Computed properties of CsTaBr3 (P63/mmc)

This crystal was modelled from CsVCl3 (P63/mmc) by replacing V by Ta, then replacing Cl by Br.

VASP relaxed the cell in r2SCAN, with PBE PAW potentials (Br, Cs_sv, Ta_pv), a 520 eV cutoff, Gaussian smearing of 0.1 eV. That geometry also served for the hybrid HSE06 (VASP). A copy was also relaxed with PBEsol (GPAW).

Computing times, on virtual CPUs of a shared Intel Xeon server
Method | k-points | One run
r2SCAN (VASP) | 5×5×6 | not given
r2SCAN (GPAW) | 5×5×6 | 7.8 min on 8 CPUs
PBEsol (GPAW) | 5×5×6 | 2.3 min on 2 CPUs
mBEEF (VASP) | 5×5×6 | not given
r2SCAN+rVV10 (VASP) | 5×5×6 | not given
HSE06 (VASP) | 6×6×6 | not given
One run is the wall time to compute the 10-atom cell from scratch, at fixed geometry with those k-points, plus any analysis of its bands, orbitals and charges, which differs between methods. HSE06 (VASP) takes its exact exchange from every second k-point along each axis.

A machine-learned potential finds that this structure, once disturbed, distorts and gains at least 32 meV per atom. The formation energy's elemental references include the Br2 molecule. HSE06 tends to make a metal's bands too wide and its moments too large, so a GGA is often nearer to measurement. The density of states is a broadened average over interpolated bands, and can be 20% or more from the value at the Fermi level itself. A review of the runs doubts the density of states, as the k-mesh, or the interpolation on it, may be too coarse.

data_CsTaBr3
_symmetry_space_group_name_H-M 'P63/mmc'
_symmetry_Int_Tables_number 194
_cell_length_a 8.252
_cell_length_b 8.252
_cell_length_c 5.424
_cell_angle_alpha 90
_cell_angle_beta 90
_cell_angle_gamma 120
loop_
_atom_site_label
_atom_site_fract_x
_atom_site_fract_y
_atom_site_fract_z
Br1 0.3312 0.1656 0.25
Ta1 0 0 0
Cs1 0.3333 0.6667 0.25

Property | r2SCAN | HSE06 | PBEsol
Formation energy (eV/atom) | −1.216 | n/a | −1.103
Volume per atom (Å³) | 31.99 | n/a | 30.35
Density of states at E_F (states/eV per atom) | 0.29 | 0.14 | 0.34

It has no band gap in r2SCAN, and the states at the Fermi level are mainly Ta d. It has none in HSE06 either. With 7×7×9 k-points in place of 5×5×6, r2SCAN gives a density of states at E_F of 0.22 states/eV per atom.

At 0 K, local-orbital PBEsol in the program SIESTA finds it unstable, with imaginary vibration at the zone centre (down to 205i cm⁻¹).